Magnetic moments of Mn5SbCo2O12 (C2/m)

The starting structure is that of BiMn7O12 (C2/m), with the Mn on one of its sites replaced by Co, and Bi replaced by Sb.

Method
VASP relaxed the atoms and the lattice in PBE+U, with PBE PAW potentials (O, Mn_pv, Co, Sb), a 520 eV cutoff, Gaussian smearing of 0.05 eV, U = 3.9 eV on Mn d, U = 3.32 eV on Co d and 4×4×4 k-points along the computed cell's own vectors. r2SCAN was run once at that geometry, with no U, from the same starting spins. The spins are collinear and spin–orbit coupling is left out, so no moment has an orbital part. An atom's moment is the part within a sphere round it, so the atoms' moments needn't add up to the cell's. In a test, such moments on V to Ni lay typically 0.2 to 0.4 μB from measured ordered moments. In a test, a search of spin orders like the one below ended with antiparallel spins for three in four known antiferromagnets, and with parallel ones for seven in eight ferromagnets.

Computing times, on virtual CPUs of a shared server
Method | k-points | Work | Runs | Total CPU time
PBE+U (VASP) | 4×4×4 | 1 cell of 20 atoms, relaxed | 18 | 19 h
r2SCAN (VASP) | 4×4×4 | 1 cell of 20 atoms, fixed geometry | 1 | 90 min
A total includes any relaxation, mostly from another method's geometry, and further runs for band edges, spin states, other properties or references, whose cells and meshes can differ.

A machine-learned potential finds that the relaxed structure, once disturbed, distorts and gains about 29 meV per atom or more. In a metal, r2SCAN tends to overstate moments. The PBE+U formation energy is against the pure elements, each relaxed by the same method but with no U on Mn or Co. It includes the fitted corrections of Wang et al. (2021) that the Materials Project uses: −0.687 eV for each O, −1.668 eV for each Mn and −1.638 eV for each Co. In a test on known compounds, such values lay typically 0.05 eV per atom from measured enthalpies, and over 0.18 in one case of ten. It doesn't show whether the crystal is stable against other compounds.

Structure
The crystal is monoclinic (C2/m). Its 20-atom cell in extended XYZ format, in Å:
20
Lattice="5.3084 -3.7173 -0.0085 5.3084 3.7173 -0.0085 -5.3122 0 5.2985" pbc="T T T"
O 3.633 2.4 1.59
O 1.672 2.4 3.692
O 1.672 -2.4 3.692
O 3.633 -2.4 1.59
O 2.763 0 4.593
O 2.541 0 0.688
O 0.695 0 2.578
O 4.61 0 2.704
O 6.286 -1.435 0.876
O -0.982 -1.435 4.405
O -0.982 1.435 4.405
O 6.286 1.435 0.876
Mn 2.652 0 2.641
Mn -2.656 0 2.649
Mn 5.308 0 -0.008
Mn 2.654 1.859 -0.004
Mn 2.654 -1.859 -0.004
Co -0.002 -1.859 2.645
Co -0.002 1.859 2.645
Sb 0 0 0

Spin moments in μB, in the same order of atoms:
PBE+U: −0.05 −0.05 −0.05 −0.05 −0.09 −0.09 −0.04 −0.04 −0.04 −0.04 −0.04 −0.04 4.00 3.98 3.97 3.55 3.55 2.45 2.45 0.05
r2SCAN: 0.02 0.02 0.02 0.02 −0.01 −0.01 0.04 0.04 0.03 0.03 0.03 0.03 3.86 3.84 3.84 3.31 3.31 2.39 2.39 0.05

Results
Property | Method and value
Net spin moment of the 20-atom cell | PBE+U gives 24.00 μB, r2SCAN gives 24.00 μB
Formation energy | PBE+U gives −1.724 eV/atom
Volume | PBE+U gives 10.44 Å³ per atom

In PBE+U the state given has parallel spins, and no gap or one of under 0.1 eV. Its spins started with sizes of 5 μB on Mn and 4 μB on Co. The crystal was first relaxed from a start with parallel spins, and two other patterns of signs were then tried at that geometry. The first state is the one given. The nearest other had antiparallel spins that cancel, and lay 44 meV per atom of Co or Mn above it. An order that wasn't tried may lie lower. The same was done from low starting moments on Co, which ended 29 meV per atom higher, with up to 0.2 μB on Co. The relaxation kept the symmetry of the atoms and their starting spins. Any distortions of under 0.02 Å were then averaged out.